Relaxed structures: AuCu2

Films of AuCu2 with (11-20) faces were cut to different thicknesses. Each has the bulk's composition, and bare surfaces. Indices refer to the conventional cell of the ordered crystal (P-3m1). On the cubic axes of the simpler crystal in which Cu and Au aren't told apart, (11-20) is of the type {110}. The in-plane lattice was held at the bulk's, and all atoms relaxed.

The (11-20) surface of AuCu2 (P-3m1), 4.1 Å film, relaxed in LDA (Quantum ESPRESSO):
9
Lattice="6.1891 0 0 0 4.6982 0 0 0 15.7198" pbc="T T F"
Au 0 2.349 6.449
Cu 2.149 0.802 6.691
Cu 4.04 3.896 6.691
Au 0 0 7.86
Cu 4.1 1.598 7.86
Cu 2.089 3.1 7.86
Cu 2.149 0.802 9.028
Cu 4.04 3.896 9.028
Au 0 2.349 9.271

The (11-20) surface of AuCu2 (P-3m1), 5.4 Å film, relaxed in LDA (Quantum ESPRESSO):
12
Lattice="6.1891 0 0 0 4.6982 0 0 0 17.0796" pbc="T T F"
Au 0 2.349 6.467
Cu 2.164 0.808 6.769
Cu 4.025 3.891 6.769
Au 0 0 7.724
Cu 4.091 1.602 7.848
Cu 2.098 3.096 7.848
Cu 2.098 0.747 9.232
Cu 4.091 3.951 9.232
Au 0 2.349 9.356
Cu 4.025 1.541 10.311
Cu 2.164 3.157 10.311
Au 0 0 10.612

The (11-20) surface of AuCu2 (P-3m1), 6.8 Å film, relaxed in LDA (Quantum ESPRESSO):
15
Lattice="6.1891 0 0 0 4.6982 0 0 0 18.4395" pbc="T T F"
Au 0 2.349 6.426
Cu 2.162 0.808 6.786
Cu 4.027 3.89 6.786
Au 0 0 7.757
Cu 4.086 1.594 7.889
Cu 2.103 3.104 7.889
Cu 2.159 0.777 9.22
Au 0 2.349 9.22
Cu 4.03 3.921 9.22
Cu 4.086 1.594 10.551
Cu 2.103 3.104 10.551
Au 0 0 10.682
Cu 2.162 0.808 11.654
Cu 4.027 3.89 11.654
Au 0 2.349 12.013
